Crystal record: Ti4MoIr5 (P4/mmm)

The starting structure is a calculated one from the Alexandria database (agm003638581).

How was it computed?
r2SCAN: meta-GGA DFT (our DFT code), gave the structure
HSE06: hybrid DFT (our DFT code), at the r2SCAN geometry
PBEsol: plane-wave DFT (our DFT code), relaxed for itself
PET-OMAD-S: machine-learned potential, relaxed for itself

Computing times, on virtual CPUs of a shared AMD EPYC server
Method | k-points | One run
r2SCAN (our DFT code) | 10×10×2 | 43 s on 1 CPU
r2SCAN (VASP) | 10×10×2 | not given
PBEsol (our DFT code) | 10×10×2 | 43 s on 1 CPU
r2SCAN+SOC (our DFT code) | 10×10×2 | 66 s on 2 CPUs
MS0 (VASP) | 10×10×2 | not given
HSE06 (our DFT code) | 10×10×2 | 51 s on 6 CPUs
PET-OMAD-S | n/a | under 1 s on 1 CPU
One run is the wall time to compute the 10-atom cell from scratch, at fixed geometry with those k-points, plus any analysis of its bands, orbitals and charges, which differs between methods.

HSE06 tends to make a metal's bands too wide and its moments too large, so a GGA is often nearer to measurement. The density of states is a broadened average over interpolated bands, and can be 20% or more from the value at the Fermi level itself.

Where are the atoms?
Tetragonal, P4/mmm (No. 123), with a = 2.883 Å, c = 17.850 Å
Ti 2g (0, 0, 0.2037), 2g (0, 0, 0.4012)
Mo 1a (0, 0, 0)
Ir 1d (1/2, 1/2, 1/2), 2h (1/2, 1/2, 0.1056), 2h (1/2, 1/2, 0.3032)

What is known of its stability?
At 0 K, PBEsol finds no imaginary vibration at the zone centre, though PET-OMAD-S finds a vibration that is very soft or unstable.

What does the calculation predict?
Property | Method and value
Formation energy (eV/atom) | r2SCAN gives −0.781, PBEsol gives −0.708, PET-OMAD-S gives −0.704
Volume per atom (Å³) | r2SCAN gives 14.84, PBEsol gives 14.58, PET-OMAD-S gives 14.56
Bulk modulus (GPa) | PBEsol gives 265, PET-OMAD-S gives 245
Density of states at E_F (states/eV per atom) | r2SCAN gives 0.84, HSE06 gives 0.55, PBEsol gives 0.95
Shear modulus (GPa) | PBEsol gives 95, PET-OMAD-S gives 86
Debye temperature from elasticity (K) | PBEsol gives 354, PET-OMAD-S gives 337
Highest phonon at Γ (cm⁻¹) | PBEsol gives 307, PET-OMAD-S gives 302

It has no band gap in r2SCAN, and the states at the Fermi level are mainly Ti d and Ir d. It has none in HSE06 either.